Relaxed structures: InAlP2

One point defect at a time was put into InAlP2: P vacancy (next to 1 Al and 3 In); P-on-Al antisite; In vacancy. The perfect cell has 28 atoms. Its lattice was held, and the atoms relaxed.

A neutral P vacancy (next to 1 Al and 3 In) in InAlP2 (R3m), 28-atom cell, relaxed in PBE (VASP):
{"group": "R3", "cell": {"a": 10.71, "c": 19.872}, "sites": [["Al", "3a", 0, 0, 0.8058], ["Al", "9b", 0.0497, 0.8134, 0.4492], ["Al", "9b", 0.1399, 0.4282, 0.7847], ["In", "3a", 0, 0, 0.2843], ["In", "9b", 0.0559, 0.8131, 0.955], ["In", "9b", 0.1774, 0.4735, 0.2859], ["P", "3a", 0, 0, 0.1536], ["P", "9b", 0.0479, 0.8081, 0.8221], ["P", "9b", 0.0616, 0.8127, 0.3301], ["P", "9b", 0.1398, 0.4156, 0.6652], ["P", "9b", 0.1465, 0.4308, 0.1544]]}

A neutral P-on-Al antisite in InAlP2 (R3m), 28-atom cell, relaxed in PBE (VASP):
{"group": "R3", "cell": {"a": 10.71, "c": 19.872}, "sites": [["Al", "9b", 0.0412, 0.8081, 0.4525], ["Al", "9b", 0.1424, 0.4328, 0.7852], ["In", "3a", 0, 0, 0.2839], ["In", "9b", 0.0477, 0.8085, 0.9486], ["In", "9b", 0.1418, 0.4276, 0.2879], ["P", "3a", 0, 0, 0.155], ["P", "3a", 0, 0, 0.6748], ["P", "3a", 0, 0, 0.7894], ["P", "9b", 0.0456, 0.809, 0.3332], ["P", "9b", 0.0516, 0.7994, 0.819], ["P", "9b", 0.141, 0.4321, 0.157], ["P", "9b", 0.1447, 0.4316, 0.6656]]}
